Computed properties of Ta2NbVN4 (Pmm2)

The starting structure is that of NbN (P-6m2), with 1/2 of the Nb replaced by Ta and 1/4 of the Nb replaced by V in one ordered arrangement.

r2SCAN: meta-GGA DFT (our DFT code), gave the structure
PBEsol: plane-wave DFT (our DFT code), relaxed for itself
PET-OMat-S: machine-learned potential, relaxed for itself
HSEsol: hybrid DFT (our DFT code), relaxed for itself

Computing times, on virtual CPUs of a shared AMD EPYC server
Method | k-points | One run
r2SCAN (our DFT code) | 13×7×8 | 86 s on 1 CPU
PBEsol (our DFT code) | 13×7×8 | 68 s on 1 CPU
TM (VASP) | 13×7×8 | not given
r2SCAN+SOC (our DFT code) | 13×7×8 | 2.1 min on 8 CPUs
HSE06 (our DFT code) | 11×6×7 | 73 s on 4 CPUs
HSEsol (our DFT code) | 11×6×7 | 71 s on 4 CPUs
PET-OMat-S | n/a | under 1 s on 1 CPU
PBEsol+DMFT (w2dynamics) | 12×8×6 | not given
One run is the wall time to compute the 8-atom cell from scratch, at fixed geometry with those k-points, plus any analysis of its bands, orbitals and charges, which differs between methods. DMFT's k-points and times are for primitive cells, which can have fewer atoms, and one run covers its bands and all the iterations of its loop.

HSEsol tends to make a metal's bands too wide and its moments too large, so a GGA is often nearer to measurement. HSEsol is HSE06's screened hybrid on PBEsol in place of PBE. The density of states is a broadened average over interpolated bands, and can be 20% or more from the value at the Fermi level itself.

The crystal is orthorhombic (Pmm2). Its primitive cell in JSON:
{"lattice_angstrom": [[2.9047, 0.0, 0.0], [0.0, 5.6474, 0.0], [0.0, 0.0, 5.0181]], "species": ["N", "N", "N", "N", "V", "Nb", "Ta", "Ta"], "fractional": [[0.0, 0.7533, 0.6624], [0.0, 0.2467, 0.6624], [0.5, 0.7566, 0.1713], [0.5, 0.2434, 0.1713], [0.0, 0.0, 0.3313], [0.5, 0.0, 0.835], [0.5, 0.5, 0.8331], [0.0, 0.5, 0.3333]]}

Property | r2SCAN | PBEsol | PET-OMat-S | HSEsol
Formation energy (eV/atom) | −1.301 | −1.303 | −1.160 | n/a
Volume per atom (Å³) | 10.29 | 10.13 | 10.46 | 9.97
Bulk modulus (GPa) | n/a | 348 | 329 | n/a
Density of states at E_F (states/eV per atom) | 0.06 | 0.09 | n/a | 0.03
Shear modulus (GPa) | n/a | 245 | 220 | n/a
Debye temperature from elasticity (K) | n/a | 702 | 669 | n/a
Highest phonon at Γ (cm⁻¹) | n/a | 661 | 670 | n/a

It has no band gap in r2SCAN, and the states at the Fermi level are mainly Ta d and V d. It has none in HSE06 or HSEsol either. Dynamical mean-field theory (PBEsol+DMFT in w2dynamics; U = 3.1 eV and J = 0.48 eV on Nb d; U = 5.8 eV and J = 0.64 eV on V d; a static U of 6 eV on N p) describes the paramagnet at 600 K. Such results depend on U and J, and some true Mott insulators stay metals. The paramagnet is a Fermi liquid. It has a mass enhancement of 1.1 and no large unscreened d moment.

At 0 K, PBEsol finds no imaginary vibration in a supercell of 160 atoms.